Computed properties of SnZn2S3 (P3m1)

SnZn2S3 was derived from MgZn2S3 (P3m1; itself made from ZnS by substitution) by replacing Mg by Sn.

Structure relaxed by PBEsol in the program VASP. Also run on that structure: the hybrid HSE06@PBE (GPAW) and GLLB-SC (GPAW). Relaxed separately: the machine-learned potential MACE-MPA-0.

Computing times, on virtual CPUs of a shared server
Method | k-points | One run
PBEsol (VASP) | 8×8×3 | not given
GLLB-SC (GPAW) | 8×8×3 | 77 s on 2 CPUs
HSE06@PBE (GPAW) | 4×4×2 | 1.9 min on 2 CPUs
MACE-MPA-0 | n/a | under 1 s on 1 CPU
One run is the wall time to compute the 6-atom cell from scratch, at fixed geometry with those k-points, plus any analysis of its bands, orbitals and charges, which differs between methods.

A machine-learned potential finds that this structure, once disturbed, distorts and gains at least 59 meV per atom. The formation energy's elemental references include the S8 molecule. In PBEsol, the conduction edge lies off the points of symmetry and was only roughly located, which at times puts the electron mass 10% or more off. In PBEsol, the valence edge lies off the points of symmetry and was only roughly located, which at times puts the hole mass 10% or more off.

The crystal is trigonal (P3m1). Its primitive cell in fractional coordinates:
a, b, c = 3.812, 3.812, 10.837 Å; α, β, γ = 90°, 90°, 120°
Sn 0 0 0.0038
S 0 0 0.2966
S 0.6667 0.3333 0.5828
S 0.3333 0.6667 0.8653
Zn 0.6667 0.3333 0.3598
Zn 0.3333 0.6667 0.6417

Zn has 4 S at 2.29 to 2.42 Å; Sn has 4 S at 2.66 to 3.17 Å.

At 0 K, MACE-MPA-0 finds it unstable against strain.

Property | Method and value
Band gap (eV) | PBEsol gives 0.38, HSE06@PBE gives 1.09, GLLB-SC gives 1.25
Formation energy (eV/atom) | PBEsol gives −0.562, MACE-MPA-0 gives −0.589
Volume per atom (Å³) | PBEsol gives 22.73, MACE-MPA-0 gives 23.67
Harmonic-mean electron mass (m_e) | PBEsol gives 0.614, GLLB-SC gives 0.712
Harmonic-mean hole mass (m_e) | PBEsol gives 0.51, GLLB-SC gives 0.57

In PBEsol the gap is indirect; the valence edge is mainly S p; the conduction edge is mainly Sn p and S p.